Sr4Rh2Au2CN (I4/mmm)

Sr4Rh2Au2CN was modelled from Sr2RhAuN (P4/mmm) by replacing 50% of the N by C in an ordered pattern.

Method
We optimised the atoms and lattice with plane-wave r2SCAN in our DFT code, keeping the symmetry. For comparison we relaxed it with the hybrid HSE06 (our DFT code) and PBEsol (our DFT code).

Computing times, on virtual CPUs of a shared AMD EPYC server
Method | k-points | One run
r2SCAN (our DFT code) | 6×6×6 | 66 s on 1 CPU
PBEsol (our DFT code) | 6×6×6 | 43 s on 1 CPU
SCAN (VASP) | 6×6×6 | not given
HSE06 (our DFT code) | 6×6×6 | 75 s on 8 CPUs
HISS+SOC (our DFT code) | 6×6×6 | 8.2 min on 16 CPUs
PBEsol+DMFT (w2dynamics) | 6×6×6 | not given
One run is the wall time to compute the 10-atom cell from scratch, at fixed geometry with those k-points, plus any analysis of its bands, orbitals and charges, which differs between methods. DMFT's k-points and times are for primitive cells, which can have fewer atoms, and one run covers its bands and all the iterations of its loop.

The formation energy's elemental references include diamond-cubic C. HSE06 tends to make a metal's bands too wide and its moments too large, so a GGA is often nearer to measurement. The density of states is a broadened average over interpolated bands, and can be 20% or more from the value at the Fermi level itself.

Properties
Property | r2SCAN | HSE06 | PBEsol
Formation energy (eV/atom) | −0.616 | −0.531 | −0.506
Volume per atom (Å³) | 22.38 | 22.49 | 21.67
Bulk modulus (GPa) | 71 | 68 | 73
Density of states within 0.4 eV of E_F (states/eV per atom) | 0.30 | 0.26 | 0.32

It has no band gap in r2SCAN. It has none in HSE06 or HISS+SOC either. GAM in the program VASP disagrees on the formation energy, giving −0.236 eV/atom. Dynamical mean-field theory (PBEsol+DMFT in w2dynamics; U = 4.5 eV and J = 0.67 eV on Rh d; a static U of 6 eV on N p) describes the paramagnet at 600 K. Such results depend on U and J, and some true Mott insulators stay metals. The paramagnet is a Fermi liquid. It has a mass enhancement of 1.0 and no large unscreened d moment.

Stability
At 0 K, PBEsol finds no imaginary vibration at the zone centre. Its r2SCAN energy of mixing from Sr2RhAuN and Sr2RhAuC in the P4/mmm structure is −32 meV/atom.

Structure
The crystal is tetragonal (I4/mmm). Its primitive cell in JSON:
{"lattice_angstrom": [[5.4052, 0.0, 3.8299], [0.0, 5.4052, 3.8299], [-5.4052, 0.0, 3.8299]], "species": ["C", "N", "Sr", "Sr", "Sr", "Sr", "Rh", "Rh", "Au", "Au"], "fractional": [[0.25, 0.0, 0.25], [0.75, 0.0, 0.75], [0.9959, 0.5081, 0.9959], [0.5041, 0.4919, 0.5041], [0.5041, 0.0, 0.9959], [0.9959, 0.0, 0.5041], [0.008, 0.0, 0.008], [0.492, 0.0, 0.492], [0.0, 0.5, 0.5], [0.5, 0.5, 0.0]]}